Relaxed structures: Ba3HfZr2O9

One point defect at a time was put into Ba3HfZr2O9: O vacancy (site 1 of 4); Hf-on-Zr antisite. The perfect cell has 30 atoms. Its lattice was held, and the atoms relaxed.

Ba3HfZr2O9 (P2/m), relaxed in PBEsol (VASP):
{"group": "P2/m", "cell": {"a": 5.91, "b": 4.178, "c": 9.344, "beta": 108.43}, "sites": [["Ba", "1e", 0.5, 0.5, 0], ["Ba", "2n", 0.1663, 0.5, 0.3326], ["Hf", "1a", 0, 0, 0], ["O", "1b", 0, 0.5, 0], ["O", "1c", 0, 0, 0.5], ["O", "1g", 0.5, 0, 0.5], ["O", "2m", 0.1657, 0, 0.8346], ["O", "2m", 0.331, 0, 0.1655], ["O", "2n", 0.3339, 0.5, 0.6679], ["Zr", "2m", 0.3338, 0, 0.6675]]}

A neutral O vacancy (site 1 of 4) in Ba3HfZr2O9 (P2/m), 30-atom cell, relaxed in PBEsol (VASP):
{"group": "C2/m", "cell": {"a": 11.819, "b": 8.357, "c": 9.344, "beta": 108.43}, "sites": [["Ba", "4i", 0.083, 0, 0.3318], ["Ba", "4i", 0.0836, 0.5, 0.3349], ["Ba", "4i", 0.2481, 0, 0.0002], ["Hf", "4g", 0, 0.2527, 0], ["O", "2b", 0, 0.5, 0], ["O", "4f", 0.25, 0.25, 0.5], ["O", "4h", 0, 0.2477, 0.5], ["O", "4i", 0.164, 0.5, 0.6665], ["O", "4i", 0.1711, 0, 0.673], ["O", "8j", 0.0823, 0.2477, 0.8353], ["O", "8j", 0.1646, 0.245, 0.1647], ["Zr", "8j", 0.167, 0.2496, 0.6679]]}

A neutral Hf-on-Zr antisite in Ba3HfZr2O9 (P2/m), 30-atom cell, relaxed in PBEsol (VASP):
30
Lattice="5.9095 4.1783 0 -5.9095 4.1783 0 2.9548 0 8.8643" pbc="T T T"
O -4.438 4.178 1.467
O -1.468 4.178 1.466
O 1.462 4.178 1.466
O 4.442 4.178 1.466
O 2.955 2.089 2.949
Zr 2.949 4.178 2.949
O 2.955 6.267 2.949
Ba 0 2.089 2.951
Zr -2.949 4.178 2.953
Ba 0 6.268 2.951
O 1.478 0 4.433
O -1.466 4.178 4.443
O 1.467 4.178 4.442
O 4.431 4.178 4.433
O 0 2.1 5.921
Ba 2.955 2.089 5.916
Hf 0 4.178 5.917
Zr 5.91 4.178 5.917
O 0 6.256 5.921
Ba 2.955 6.267 5.916
O -1.476 4.178 7.389
O 1.477 4.178 7.388
O 4.422 4.178 7.397
O 7.399 4.178 7.395
Ba 0 2.089 8.861
O 2.955 2.089 8.859
Ba 5.91 2.089 8.861
Hf -2.949 4.178 8.862
Hf 2.949 4.178 8.859
O 2.955 6.267 8.859
